TbFe3Ni6P5 (P63/mmc)

The starting structure is that of BaNi9P5 (P63/mmc), with Ba replaced by Tb, and the Ni on one of its sites replaced by Fe.

Method
VASP relaxed the atoms and the lattice in PBE, with PBE PAW potentials (P, Fe_pv, Ni_pv, Tb_3), a 520 eV cutoff, Gaussian smearing of 0.1 eV and 5×5×3 k-points along the computed cell's own vectors. The spins are collinear and spin–orbit coupling is left out, so no moment has an orbital part. An atom's moment is the part within a sphere round it, so the atoms' moments needn't add up to the cell's.

Computing times, on virtual CPUs of a shared server
Method | k-points | Work | Runs | Total CPU time
PBE (VASP) | 5×5×3 | 1 cell of 30 atoms, relaxed | 3 | 3.5 h
A total includes any relaxation, mostly from another method's geometry, and further runs for band edges, spin states, other properties or references, whose cells and meshes can differ.

The 4f electrons of Tb are frozen in the core, as in Tb³⁺, so no computed moment includes theirs. By Hund's rules the free ion has 9 μB, from spin and orbit together, and a crystal's field can lower that. The PBE formation energy is against the pure elements, each relaxed by the same method, and has no fitted corrections. In a test on known compounds, such values lay typically 0.05 eV per atom from measured enthalpies, and over 0.18 in one case of ten. It doesn't show whether the crystal is stable against other compounds.

Structure
The crystal is hexagonal, P63/mmc (No. 194), with a = 6.739 Å, c = 9.665 Å. These and the sites are of the conventional cell, and the computed one has 30 atoms.

Element | Site | Position | Spin moment in PBE, without the 4f electrons of Tb (μB)
P | 6h | 0.3138, 0.1569, 1/4 | 0.00
P | 4f | 1/3, 2/3, 0.0728 | 0.00
Fe | 6h | 0.1992, 0.3983, 1/4 | 0.00
Ni | 12k | 0.5424, 0.0849, 0.1146 | 0.00
Tb | 2a | 0, 0, 0 | 0.00

Results
Property | Method and value
Net spin moment of the 30-atom cell, without the 4f electrons of Tb | PBE gives 0.02 μB
Formation energy | PBE gives −0.641 eV/atom
Volume | PBE gives 12.67 Å³ per atom

In PBE the state given has no atom with a moment of 0.1 μB or more, and no gap or one of under 0.1 eV. Its spins started with sizes of 3 μB on Fe and 1.5 μB on Ni. The crystal was relaxed from a start with parallel spins. No antiparallel start was tried, and one might keep its moments. The relaxation kept the symmetry of the atoms and their starting spins. Any distortions of under 0.02 Å were then averaged out.